Hexagonal Ti3Nb2Al3 from first principles

The starting structure is that of Hf3Nb2Ga3 (P6_3/mcm), with Hf replaced by Ti and Ga replaced by Al.

PBEsol: plane-wave DFT (VASP), gave the structure
PET-MAD-S 1.6: machine-learned potential, relaxed for itself

Computing times, on virtual CPUs of a shared server
Method | k-points | One run
PBEsol (VASP) | 5×5×6 | 2.8 min on 2 CPUs
PET-MAD-S 1.6 | n/a | under 1 s on 1 CPU
One run is the wall time to compute the 16-atom cell from scratch, at fixed geometry with those k-points, plus any analysis of its bands, orbitals and charges, which differs between methods.

A machine-learned potential finds that this structure, once disturbed, distorts and gains at least 5 meV per atom. The density of states is a broadened average over interpolated bands, and can be 20% or more from the value at the Fermi level itself. The k-mesh alone can make changes of about 3% in the density of states, so its trend here is hardly resolved.

{"space_group": "P63/mcm (No. 193)", "abc_angstrom": [7.785, 7.785, 5.165], "angles": [90, 90, 120], "sites": [["Al", "6g", 0, 0.6067, 0.25], ["Ti", "6g", 0, 0.2398, 0.25], ["Nb", "4d", 0.3333, 0.6667, 0]]}

Method | Formation energy (eV/atom) | Volume per atom (Å³) | Bulk modulus (GPa) | Density of states within 0.4 eV of E_F (states/eV per atom)
PBEsol | −0.217 | 16.94 | n/a | 0.88
PET-MAD-S 1.6 | −0.296 | 17.43 | 116 | n/a

It has no band gap in PBEsol, and the states at the Fermi level are mainly Ti d and Nb d.

At 0 K, PET-MAD-S 1.6 finds no imaginary vibration in a supercell of 32 atoms.